Triclinic In5BP2As4 from first principles

In5BP2As4 was derived from In5GaP2As4 (Cm; itself made from InAs by substitution) by replacing Ga by B.

PBE: plane-wave DFT (VASP), gave the structure
PET-OMAD-S+D3(BJ): machine-learned potential, relaxed for itself
TPSS: meta-GGA DFT (VASP), relaxed for itself

Computing times, on virtual CPUs of a shared server
Method | k-points | One run
PBE (VASP) | 6×4×3 | 2.9 min on 6 CPUs
TPSS (VASP) | 6×4×3 | 3.7 min on 12 CPUs
PET-OMAD-S+D3(BJ) | n/a | under 1 s on 1 CPU
One run is the wall time to compute the 12-atom cell from scratch, at fixed geometry with those k-points, plus any analysis of its bands, orbitals and charges, which differs between methods.

The formation energy's elemental references include orthorhombic P.

data_In5BP2As4
_symmetry_space_group_name_H-M 'P1'
_symmetry_Int_Tables_number 1
_cell_length_a 4.347
_cell_length_b 7.21
_cell_length_c 10.95
_cell_angle_alpha 108.87
_cell_angle_beta 99.09
_cell_angle_gamma 92.4
loop_
_atom_site_label
_atom_site_fract_x
_atom_site_fract_y
_atom_site_fract_z
P1 0.6633 0.0089 0.3362
P2 0.592 0.5163 0.99
B1 0.8393 0.639 0.9075
As1 0.9883 0.9437 0.9842
As2 0.8291 0.5237 0.7058
As3 0.2972 0.0026 0.6624
As4 0.1934 0.4945 0.3295
In1 0.1272 0.1041 0.2441
In2 0.7698 0.1358 0.5864
In3 0.4878 0.1263 0.9165
In4 0.6693 0.6343 0.2438
In5 0.2933 0.6208 0.5937

Method | Band gap (eV) | Formation energy (eV/atom) | Volume per atom (Å³) | Bulk modulus (GPa)
PBE | 0.00 | −0.061 | 26.59 | n/a
PET-OMAD-S+D3(BJ) | n/a | 0.030 | 24.43 | 56
TPSS | 0.14 | n/a | 26.22 | n/a

It has no band gap in PBE. The tight-binding model GFN1-xTB has no result, as it relaxes the crystal to another structure.

At 0 K, PET-OMAD-S+D3(BJ) finds no imaginary vibration in a supercell of 24 atoms.